Relaxed structures: ScAlN2

The amount of Sr in ScAlN2 was varied, by putting it in place of one Sc atom (site 2 of 3) in cells of 48 and 24 atoms. In each cell the atoms and the lattice relaxed.

ScAlN2 (Cm), relaxed in PBE (VASP):
{"group": "Cm", "cell": {"a": 17.607, "b": 3.33, "c": 5.094, "beta": 90.11}, "sites": [["Al", "2a", 0.0524, 0.5, 0.997], ["Al", "2a", 0.282, 0.5, 0.4984], ["Al", "2a", 0.4431, 0, 0.4985], ["N", "2a", 0.0449, 0.5, 0.371], ["N", "2a", 0.1037, 0, 0.9068], ["N", "2a", 0.2291, 0, 0.4062], ["N", "2a", 0.2805, 0.5, 0.8716], ["N", "2a", 0.3891, 0.5, 0.4094], ["N", "2a", 0.4527, 0, 0.8685], ["Sc", "2a", 0.1073, 0, 0.4832], ["Sc", "2a", 0.2222, 0, 0.9846], ["Sc", "2a", 0.3931, 0.5, 0.9848]]}

ScAlN2 (Cm), relaxed in MS2 (VASP):
{"group": "Cm", "cell": {"a": 17.676, "b": 3.331, "c": 4.995, "beta": 90.13}, "sites": [["Al", "2a", 0.0521, 0.5, 0.995], ["Al", "2a", 0.2824, 0.5, 0.4968], ["Al", "2a", 0.443, 0, 0.497], ["N", "2a", 0.0437, 0.5, 0.3724], ["N", "2a", 0.1032, 0, 0.9126], ["N", "2a", 0.2296, 0, 0.4117], ["N", "2a", 0.2809, 0.5, 0.8737], ["N", "2a", 0.389, 0.5, 0.4146], ["N", "2a", 0.4537, 0, 0.8697], ["Sc", "2a", 0.1071, 0, 0.4766], ["Sc", "2a", 0.222, 0, 0.979], ["Sc", "2a", 0.3934, 0.5, 0.981]]}

Sr substituting for Sc (site 2 of 3) in ScAlN2 (Cm), 8.33% Sr, spin-polarized, relaxed in PBE (VASP):
48
Lattice="0.0163 -6.6718 5.1598 -0.0223 -6.6708 -5.1584 8.8566 1.6718 0.0333" pbc="T T T"
N 4.904 -5.038 -4.447
Al 7.84 -6.696 -2.557
Al 5.035 -8.369 -2.548
Sr 2.057 -6.681 -2.489
Al 5.053 -4.963 -2.547
Sc 1.854 -3.324 -2.494
Al 7.848 -3.274 -2.542
N 6.884 -8.364 -2.111
N 6.926 -4.978 -2.13
N 4.053 -3.346 -2.052
N 6.841 -1.659 -2.044
N 0.677 -8.489 -1.819
N 4.431 -6.661 -1.833
N 0.696 -4.852 -1.827
Al 0.913 -11.673 -0.051
Al 0.911 -1.675 -0.061
Sc 3.963 0.006 -0.112
Al 0.894 -4.985 0.045
Sc 6.966 -4.999 0.046
Sc 3.909 -10.025 0.09
Al 0.882 -8.357 0.056
Sc 6.971 -8.341 0.06
Sc 3.912 -3.311 0.095
Sc 6.944 -1.665 0.122
N 1.888 -0.005 0.121
Sc 6.95 -11.665 0.155
Sc 3.954 -6.667 0.351
N 1.824 -10.031 0.503
N 1.821 -6.673 0.504
N 1.826 -3.31 0.506
N 8.034 -9.993 0.718
N 4.999 -8.401 0.693
N 7.959 -6.666 0.739
N 5.003 -4.937 0.698
N 7.978 -3.344 0.727
N 4.921 -1.62 0.709
N 8.031 0.003 0.707
Al 5.018 -8.384 2.586
Al 7.795 -6.671 2.623
Al 5.029 -4.951 2.591
Al 7.83 -3.361 2.606
Sc 1.841 -6.678 2.745
Sc 1.865 -3.348 2.668
N 4.083 -6.666 2.918
N 6.877 -4.998 3.139
N 4.063 -3.319 3.101
N 0.734 -8.36 3.202
N 0.749 -4.993 3.209

Sr substituting for Sc (site 2 of 3) in ScAlN2 (Cm), 16.7% Sr, spin-polarized, relaxed in PBE (VASP):
24
Lattice="0.0293 -3.3312 5.2042 -0.0326 -3.3364 -5.2075 8.9541 1.6714 0.0546" pbc="T T T"
Al 7.871 -3.33 -2.558
Al 5.127 -1.689 -2.566
Sr 2.094 -3.331 -2.545
N 6.962 -1.647 -2.057
N 0.628 -5.072 -1.891
N 0.628 -1.59 -1.883
N 4.445 -3.338 -1.811
Sc 4.003 0.003 -0.109
Al 0.879 -4.988 -0.023
Al 0.884 -1.674 -0.014
Sc 7.026 -5.001 0.081
Sc 7.022 -1.655 0.12
N 1.902 0.004 0.157
Sc 3.974 -3.338 0.352
N 1.822 -3.333 0.513
N 5.027 -5.078 0.742
N 8.071 -3.337 0.745
N 5.01 -1.593 0.737
N 8.082 0.015 0.757
Al 7.91 -3.331 2.638
Al 5.136 -1.648 2.63
Sc 1.805 -3.328 2.795
N 4.145 -3.337 2.98
N 6.968 -1.677 3.113

Sr substituting for Sc (site 2 of 3) in ScAlN2 (Cm), 16.7% Sr, spin-polarized, relaxed in MS2 (VASP):
24
Lattice="0.0436 -3.3202 5.1695 -0.0369 -3.3234 -5.1716 8.9324 1.6519 0.07" pbc="T T T"
Al 5.135 -1.678 -2.564
Sr 2.098 -3.311 -2.517
Al 7.861 -3.312 -2.525
N 6.927 -1.654 -2.029
N 0.608 -5.017 -1.863
N 0.606 -1.614 -1.858
N 4.471 -3.341 -1.791
Sc 3.987 -0.011 -0.131
Al 0.883 -4.965 -0.019
Al 0.885 -1.665 -0.012
Sc 7.039 -4.994 0.078
N 1.904 0.01 0.138
Sc 7.026 -1.658 0.152
Sc 3.941 -3.345 0.449
N 1.813 -3.317 0.517
N 5.033 -5.086 0.738
N 4.997 -1.591 0.733
N 8.073 -3.34 0.773
N 8.082 0.014 0.78
Al 7.91 -3.34 2.641
Al 5.15 -1.675 2.595
Sc 1.763 -3.313 2.821
N 4.143 -3.342 2.906
N 6.954 -1.678 3.076
